Monoclinic KBi5V4O18 from first principles

The starting structure is that of KBi5Nb4O18 (Cm), with Nb replaced by V.

Method
VASP relaxed the atoms and the lattice in PBE+U, with PBE PAW potentials (O, K_sv, V_pv, Bi), a 520 eV cutoff, Gaussian smearing of 0.05 eV, U = 3.25 eV on V d and 4×4×4 k-points along the computed cell's own vectors. r2SCAN was run once at that geometry, with no U, from the same starting spins. The spins are collinear and spin–orbit coupling is left out, so no moment has an orbital part. An atom's moment is the part within a sphere round it, so the atoms' moments needn't add up to the cell's.

Computing times, on virtual CPUs of a shared Intel Xeon server
Method | k-points | Work | Runs | Total CPU time
PBE+U (VASP) | 4×4×4 | 1 cell of 28 atoms, relaxed | 6 | 5.3 h
r2SCAN (VASP) | 4×4×4 | 1 cell of 28 atoms, fixed geometry | 1 | 2.3 h
A total includes any relaxation, mostly from another method's geometry, and further runs for band edges, spin states, other properties or references, whose cells and meshes can differ.

The atoms moved far, or the cell changed much in shape, as it relaxed. So its bonds may not be those of the starting structure. The PBE+U formation energy is against the pure elements, each relaxed by the same method but with no U on V. It includes the fitted corrections of Wang et al. (2021) that the Materials Project uses: −0.687 eV for each O and −1.700 eV for each V. In a test on known compounds, such values lay typically 0.05 eV per atom from measured enthalpies, and over 0.18 in one case of ten. It doesn't show whether the crystal is stable against other compounds.

Structure
The crystal is monoclinic (Cm). Its 28-atom cell in extended XYZ format, in Å:
28
Lattice="5.906 0 -0.5377 -0.6448 0 5.9212 2.953 -11.8457 -0.2689" pbc="T T T"
O 7.01 -8.214 4.823
O 4.057 -3.632 5.092
O 1.363 -3.615 2.28
O 4.316 -8.231 2.011
O 5.987 -1.71 0.449
O 3.034 -10.135 0.718
O 3.028 -10.041 3.644
O 0.075 -1.804 3.913
O 5.489 -5.84 0.997
O 2.536 -6.006 1.265
O 2.136 -5.803 4.208
O 5.089 -6.043 3.939
O 3.108 -1.796 0.452
O 6.061 -10.05 0.183
O 5.754 -9.961 3.352
O 2.801 -1.885 3.621
O 4.161 0 4.883
O 1.533 0 2.211
K 4.239 0 2.213
V 6.673 -9.942 5.008
V 3.72 -1.903 5.277
V 1.222 -1.895 2.698
V 4.175 -9.951 2.429
Bi 1.131 0 -0.035
Bi 6.782 -4.699 -0.307
Bi 3.829 -7.147 -0.038
Bi 6.436 -7.132 2.658
Bi 3.482 -4.713 2.927

Spin moments in μB, in the same order of atoms:
PBE+U: 0.00 0.00 0.00 0.00 0.00 0.00 0.00 0.00 0.00 0.00 0.00 0.00 0.00 0.00 0.00 0.00 0.00 0.00 0.00 0.00 0.00 0.00 0.00 0.00 0.00 0.00 0.00 0.00
r2SCAN: 0.00 0.00 0.00 0.00 0.00 0.00 0.00 0.00 0.00 0.00 0.00 0.00 0.00 0.00 0.00 0.00 0.00 0.00 0.00 0.00 0.00 0.00 0.00 0.00 0.00 0.00 0.00 0.00

Results
Property | Method and value
Net spin moment of the 28-atom cell | PBE+U gives 0.00 μB, r2SCAN gives 0.01 μB
Formation energy | PBE+U gives −2.064 eV/atom
Volume | PBE+U gives 14.65 Å³ per atom

In PBE+U the state given has no atom with a moment of 0.1 μB or more, and a gap at the computed k-points. Its spins started with sizes of 3 μB on V. The crystal was first relaxed from a start with parallel spins, and two other patterns of signs were then tried at that geometry. Both ended with much the same moments as the first. An order that wasn't tried may lie lower. The relaxation kept the symmetry of the atoms and their starting spins. Any distortions of under 0.02 Å were then averaged out.